Relaxed structures: KNaTa2O6

In KNaTa2O6, every K atom was replaced by Rb or Cs. Each began in the structure of KNaTa2O6, and the atoms and the lattice relaxed within its symmetry.

KNaTa2O6 (Fm-3m), relaxed in LDA (SIESTA):
{"group": "Fm-3m", "cell": {"a": 7.864}, "sites": [["K", "4a", 0, 0, 0], ["Na", "4b", 0, 0, 0.5], ["O", "24d", 0, 0.25, 0.25], ["Ta", "8c", 0.25, 0.25, 0.25]]}

RbNaTa2O6 (Fm-3m), relaxed in PBEsol (VASP):
{"group": "Fm-3m", "cell": {"a": 7.981}, "sites": [["Na", "4b", 0, 0, 0.5], ["O", "24d", 0, 0.25, 0.25], ["Rb", "4a", 0, 0, 0], ["Ta", "8c", 0.25, 0.25, 0.25]]}

RbNaTa2O6 (Fm-3m), relaxed in r2SCAN (VASP):
{"group": "Fm-3m", "cell": {"a": 7.991}, "sites": [["Na", "4b", 0, 0, 0.5], ["O", "24d", 0, 0.25, 0.25], ["Rb", "4a", 0, 0, 0], ["Ta", "8c", 0.25, 0.25, 0.25]]}

RbNaTa2O6 (Fm-3m), relaxed in LDA (SIESTA):
{"group": "Fm-3m", "cell": {"a": 7.906}, "sites": [["Na", "4b", 0, 0, 0.5], ["O", "24d", 0, 0.25, 0.25], ["Rb", "4a", 0, 0, 0], ["Ta", "8c", 0.25, 0.25, 0.25]]}

CsNaTa2O6 (Fm-3m), unstable to distortion according to a learned potential, relaxed in PBEsol (VASP):
{"group": "Fm-3m", "cell": {"a": 8.059}, "sites": [["Cs", "4a", 0, 0, 0], ["Na", "4b", 0, 0, 0.5], ["O", "24d", 0, 0.25, 0.25], ["Ta", "8c", 0.25, 0.25, 0.25]]}

CsNaTa2O6 (Fm-3m), unstable to distortion according to a learned potential, relaxed in r2SCAN (VASP):
{"group": "Fm-3m", "cell": {"a": 8.079}, "sites": [["Cs", "4a", 0, 0, 0], ["Na", "4b", 0, 0, 0.5], ["O", "24d", 0, 0.25, 0.25], ["Ta", "8c", 0.25, 0.25, 0.25]]}

CsNaTa2O6 (Fm-3m), unstable to distortion according to a learned potential, relaxed in LDA (SIESTA):
{"group": "Fm-3m", "cell": {"a": 7.984}, "sites": [["Cs", "4a", 0, 0, 0], ["Na", "4b", 0, 0, 0.5], ["O", "24d", 0, 0.25, 0.25], ["Ta", "8c", 0.25, 0.25, 0.25]]}

RbNaTa2O6 (Fm-3m), held on the lattice of KNaTa2O6, relaxed in HSE06 (VASP):
{"group": "Fm-3m", "cell": {"a": 7.93}, "sites": [["Na", "4b", 0, 0, 0.5], ["O", "24d", 0, 0.25, 0.25], ["Rb", "4a", 0, 0, 0], ["Ta", "8c", 0.25, 0.25, 0.25]]}

RbNaTa2O6 (Fm-3m), held on the lattice of KNaTa2O6, relaxed in PBEsol (VASP):
{"group": "Fm-3m", "cell": {"a": 7.94}, "sites": [["Na", "4b", 0, 0, 0.5], ["O", "24d", 0, 0.25, 0.25], ["Rb", "4a", 0, 0, 0], ["Ta", "8c", 0.25, 0.25, 0.25]]}

RbNaTa2O6 (Fm-3m), held on the lattice of KNaTa2O6, relaxed in r2SCAN (VASP):
{"group": "Fm-3m", "cell": {"a": 7.946}, "sites": [["Na", "4b", 0, 0, 0.5], ["O", "24d", 0, 0.25, 0.25], ["Rb", "4a", 0, 0, 0], ["Ta", "8c", 0.25, 0.25, 0.25]]}

RbNaTa2O6 (Fm-3m), held on the lattice of KNaTa2O6, relaxed in LDA (SIESTA):
{"group": "Fm-3m", "cell": {"a": 7.864}, "sites": [["Na", "4b", 0, 0, 0.5], ["O", "24d", 0, 0.25, 0.25], ["Rb", "4a", 0, 0, 0], ["Ta", "8c", 0.25, 0.25, 0.25]]}
